Tetragonal TiAlSb from first principles

This crystal was derived from TiGaSb (P4/nmm) by replacing Ga by Al.

We optimised the atoms and lattice with plane-wave r2SCAN, keeping the symmetry. For comparison we relaxed it with the hybrid HSE06.

Computing times, on virtual CPUs of a shared Intel Xeon server
Method | k-points | One run
r2SCAN | 11×11×5 | 78 s on 1 CPU
r2SCAN+SOC | 11×11×5 | 2.2 min on 1 CPU
HSE06 | 9×9×4 | 87 s on 4 CPUs
PBEsol+DMFT (w2dynamics) | 10×10×4 | not given
One run is the wall time to compute the 6-atom cell from scratch, at fixed geometry with those k-points, plus any analysis of its bands, orbitals and charges, which differs between methods. DMFT's k-points and times are for primitive cells, which can have fewer atoms, and one run covers its bands and all the iterations of its loop.

The plasma energy is the unscreened one, from the bands' slopes on the Fermi surface, which was sampled on a fine grid of its own, and not on the k-mesh. It is not the plasmon's energy, which is shifted by transitions between bands. Among metals that have been measured, Drude fits to optical data mostly come within 10% of such values for simple and noble metals. They are up to about 40% lower for transition metals and their compounds, and lower still for strongly correlated ones. The mean over directions is a root mean square, and can be far from the value in any one direction: here the values in the basal plane and along c differ by a factor of up to 1.7. The resistivity is only the part that phonons cause in a perfect, ordered crystal, by the Boltzmann equation with harmonic phonons and no thermal expansion. In tests, half of 74 compounds measured 1.1 to 2 times r2SCAN's value, or 1.2 to 2.1 times PBEsol's, in part from their defects. A quarter measured more, carbides often several times as much, and a few about a third less than was computed. The mean over directions is the inverse of the mean conductivity, and is near a polycrystal's value. HSE06 tends to make a metal's bands too wide and its moments too large, so a GGA is often nearer to measurement.

Formation energy (eV/atom): r2SCAN gives −0.308, HSE06 gives −0.309
Volume per atom (Å³): r2SCAN gives 19.45, HSE06 gives 19.22
Resistivity from phonons at 300 K (mean over directions), in μΩ cm: r2SCAN gives 37.9
Drude plasma energy (mean over directions), in eV: r2SCAN gives 4.37

It has no band gap in r2SCAN, and the states at the Fermi level are mainly Ti d. It has none in HSE06 either. Dynamical mean-field theory (PBEsol+DMFT in w2dynamics; U = 3.7 eV and J = 0.57 eV on Ti d; a static U of 2 eV on Sb p) describes the paramagnet at 600 K. Such results depend on U and J, and some true Mott insulators stay metals. The paramagnet is a Fermi liquid. It has a mass enhancement of 1.2 and no large unscreened d moment.

At 0 K, r2SCAN finds no imaginary vibration in a supercell of 192 atoms.

The crystal is tetragonal (P4/nmm). Its primitive cell in extended XYZ format, in Å:
6
Lattice="3.8379 0 0 0 3.8379 0 0 0 7.9237" pbc="T T T"
Ti 1.919 0 2.137
Ti 0 1.919 5.786
Al 0 0 0
Al 1.919 1.919 0
Sb 1.919 0 5.157
Sb 0 1.919 2.766